Computed properties of HfSnVTe6 (P3m1)

This crystal was built from HfZrVSe6 (P3m1; itself made from HfSe2 by substitution) by replacing Se by Te, then replacing Zr by Sn.

Method
We optimised the atoms and lattice with plane-wave PBE+D3(BJ) in GPAW, keeping the symmetry.

Computing times, on virtual CPUs of a shared server
Method | k-points | One run
PBE+D3(BJ) (GPAW) | 10×10×2 | 2.8 min on 8 CPUs
One run is the wall time to compute the 9-atom cell from scratch, at fixed geometry with those k-points, plus any analysis of its bands, orbitals and charges, which differs between methods.

A machine-learned potential finds that this structure, once disturbed, distorts and gains at least 10 meV per atom. The density of states is a broadened average over interpolated bands, and can be 20% or more from the value at the Fermi level itself. The spins were started parallel, and another order may lie lower.

Properties
Property | PBE+D3(BJ)
Formation energy (eV/atom) | −0.369
Spin moment per atom (μB) | 0.15
Volume per atom (Å³) | 27.84
Density of states at E_F (states/eV per atom) | 0.59

It has no band gap in PBE+D3(BJ), and the states at the Fermi level are mainly V d and Te p.

Structure
data_HfSnVTe6
_symmetry_space_group_name_H-M 'P3m1'
_symmetry_Int_Tables_number 156
_cell_length_a 3.905
_cell_length_b 3.905
_cell_length_c 18.973
_cell_angle_alpha 90
_cell_angle_beta 90
_cell_angle_gamma 120
loop_
_atom_site_label
_atom_site_fract_x
_atom_site_fract_y
_atom_site_fract_z
V1 0 0 0.9996
Te1 0.6667 0.3333 0.2315
Te2 0.3333 0.6667 0.0807
Te3 0.6667 0.3333 0.5777
Te4 0.3333 0.6667 0.4195
Te5 0.6667 0.3333 0.9182
Te6 0.3333 0.6667 0.7721
Sn1 0 0 0.6748
Hf1 0 0 0.3259